Computed properties of Ag2Pt5 (I4/mmm)

Ag2Pt5 was modelled from Ag2Cu5 (I4/mmm) by replacing Cu by Ru, then replacing Ru by Pt.

How was it computed?
r2SCAN: meta-GGA DFT, gave the structure
HSE06: hybrid DFT, relaxed for itself
PBEsol: plane-wave DFT, relaxed for itself

Computing times, on virtual CPUs of a shared Intel Xeon server
Method | k-points | One run
r2SCAN | 13×13×13 | 3.5 min on 1 CPU
PBEsol | 13×13×13 | 2.8 min on 1 CPU
r2SCAN+SOC | 13×13×13 | 2 min on 4 CPUs
HSE06 | 11×11×11 | 68 s on 16 CPUs
One run is the wall time to compute the 7-atom cell from scratch, at fixed geometry with those k-points, plus any analysis of its bands, orbitals and charges, which differs between methods.

HSE06 tends to make a metal's bands too wide and its moments too large, so a GGA is often nearer to measurement. The density of states is a broadened average over interpolated bands, and can be 20% or more from the value at the Fermi level itself.

Where are the atoms?
data_Ag2Pt5
_symmetry_space_group_name_H-M 'I4/mmm'
_symmetry_Int_Tables_number 139
_cell_length_a 2.799
_cell_length_b 2.799
_cell_length_c 28.171
_cell_angle_alpha 90
_cell_angle_beta 90
_cell_angle_gamma 90
loop_
_atom_site_label
_atom_site_fract_x
_atom_site_fract_y
_atom_site_fract_z
Pt1 0 0 0
Pt2 0 0 0.1384
Pt3 0 0 0.4311
Ag1 0 0 0.288

What does the calculation predict?
Property | Method and value
Formation energy (eV/atom) | r2SCAN gives −0.005, HSE06 gives −0.018, PBEsol gives 0.004
Volume per atom (Å³) | r2SCAN gives 15.77, HSE06 gives 15.73, PBEsol gives 15.42
Bulk modulus (GPa) | PBEsol gives 219
Density of states at E_F (states/eV per atom) | r2SCAN gives 1.14, HSE06 gives 0.72, PBEsol gives 1.20
Shear modulus (GPa) | PBEsol gives 63
Debye temperature from elasticity (K) | PBEsol gives 250

It has no band gap in r2SCAN, and the states at the Fermi level are mainly Pt d. It has none in HSE06 either. The machine-learned potential PET-MAD-S 1.6 disagrees on the shear modulus, giving 39 GPa.

What is known of its stability?
At 0 K, r2SCAN finds no imaginary vibration at the zone centre.